Relaxed structures: TiTa3Nb2N6

One point defect at a time was put into TiTa3Nb2N6: Nb vacancy (site 1 of 2); Ta vacancy (site 3 of 3). The perfect cell has 24 atoms. Its lattice was held, and the atoms relaxed.

TiTa3Nb2N6 (Pm), relaxed in PBEsol (VASP):
{"group": "Pm", "cell": {"a": 2.949, "b": 5.463, "c": 7.791, "beta": 100.91}, "sites": [["N", "2c", 0.0003, 0.2519, 0.0006], ["N", "2c", 0.3328, 0.2505, 0.6656], ["N", "2c", 0.6669, 0.251, 0.3339], ["Nb", "1a", 0.1102, 0, 0.2205], ["Nb", "1a", 0.4457, 0, 0.8915], ["Ta", "1a", 0.7771, 0, 0.5543], ["Ta", "1b", 0.2211, 0.5, 0.4421], ["Ta", "1b", 0.8909, 0.5, 0.7817], ["Ti", "1b", 0.5549, 0.5, 0.1097]]}

A neutral Nb vacancy (site 1 of 2) in TiTa3Nb2N6 (Pm), 24-atom cell, relaxed in PBEsol (VASP):
23
Lattice="0 -5.8971 0 -5.4629 -2.9485 0 0 1.4743 -7.6501" pbc="T T T"
N -1.415 -4.422 -7.597
N -4.048 -1.474 -7.597
Nb 0 -2.991 -6.84
Nb 0 0.052 -6.849
Ta -2.741 -4.423 -5.975
Ta -2.721 -1.475 -5.975
N -4.097 -5.9 -5.089
N -1.366 -2.951 -5.089
N -4.117 -2.948 -5.103
N -1.345 0 -5.103
Ta 0 -4.406 -4.194
Ta 0 -1.487 -4.203
Ta -2.667 -5.899 -3.369
Ta -2.796 -2.95 -3.369
N -4.065 -7.315 -2.573
N -4.064 -4.481 -2.575
N -1.398 -4.366 -2.573
N -1.399 -1.533 -2.575
Nb 0 -2.95 -1.743
Ti -2.731 -4.423 -0.848
Ti -2.732 -1.475 -0.848
N -4.094 -5.897 -0.013
N -1.369 -2.948 -0.013

A neutral Ta vacancy (site 3 of 3) in TiTa3Nb2N6 (Pm), 24-atom cell, relaxed in PBEsol (VASP):
23
Lattice="0 -5.8971 0 -5.4629 -2.9485 0 0 1.4743 -7.6501" pbc="T T T"
N -4.065 -4.423 -7.629
N -1.398 -4.423 -7.629
Nb -5.462 -5.897 -6.814
Nb -0.001 0 -6.814
Ta -2.731 -4.421 -5.9
N -4.116 -5.831 -5.073
N -4.119 -3.016 -5.073
N -1.343 -3.016 -5.073
N -1.347 0.066 -5.073
Ta -5.395 -7.371 -4.259
Ta -0.068 -1.474 -4.259
Ta -2.731 -5.871 -3.426
Ta -2.731 -2.974 -3.415
N -4.09 -4.421 -2.555
N -1.373 -4.421 -2.555
N -4.059 -7.371 -2.543
N -1.404 -1.474 -2.543
Nb -5.443 -5.897 -1.692
Nb -0.02 0 -1.692
Ti -2.731 -4.34 -0.828
Ti -2.731 -1.559 -0.82
N -4.133 -2.95 -0.078
N -1.33 -2.95 -0.078
